Ca2ScSbO6 (I4/m)

This crystal was derived from Sr2ScVO6 (I4/m; itself made from SrTiO3 by substitution) by replacing Sr by Ca, then replacing V by Sb.

Method
Structure relaxed by PBEsol in the program VASP. Relaxed separately: the machine-learned potential CHGNet 0.3.0+D3(BJ).

Computing times, on virtual CPUs of a shared server
Method | k-points | One run
PBEsol (VASP) | 6×6×6 | 3.5 min on 1 CPU
CHGNet 0.3.0+D3(BJ) | n/a | under 1 s on 1 CPU
One run is the wall time to compute the 10-atom cell from scratch, at fixed geometry with those k-points, plus any analysis of its bands, orbitals and charges, which differs between methods.

A machine-learned potential finds that this structure, once disturbed, distorts and gains at least 48 meV per atom. Spin-orbit coupling is left out of the properties listed below, though the crystal holds Sb.

Structure
The crystal is tetragonal (I4/m). Its primitive cell in JSON:
{"lattice_angstrom": [[-2.7663, -2.7663, -4.0096], [2.7663, 2.7663, -4.0096], [2.7663, -2.7663, 4.0096]], "species": ["O", "O", "O", "O", "O", "O", "Sc", "Sb", "Ca", "Ca"], "fractional": [[0.1865, 0.3262, 0.5127], [0.6738, 0.1865, 0.8604], [0.3262, 0.8135, 0.1396], [0.8135, 0.6738, 0.4873], [0.2542, 0.2542, 0.0], [0.7458, 0.7458, 0.0], [0.0, 0.0, 0.0], [0.5, 0.5, 0.0], [0.25, 0.75, 0.5], [0.75, 0.25, 0.5]]}

Properties
Band gap (eV): PBEsol gives 3.81
Formation energy (eV/atom): PBEsol gives −2.784
Volume per atom (Å³): PBEsol gives 12.27, CHGNet 0.3.0+D3(BJ) gives 12.41
Harmonic-mean electron mass (m_e): PBEsol gives 0.611

In PBEsol the gap is nearly direct; the valence edge is mainly O p; the conduction edge is mainly Sc d and Sb s.

Stability
At 0 K, CHGNet 0.3.0+D3(BJ) finds it unstable, with imaginary vibration at the zone centre (down to 172i cm⁻¹).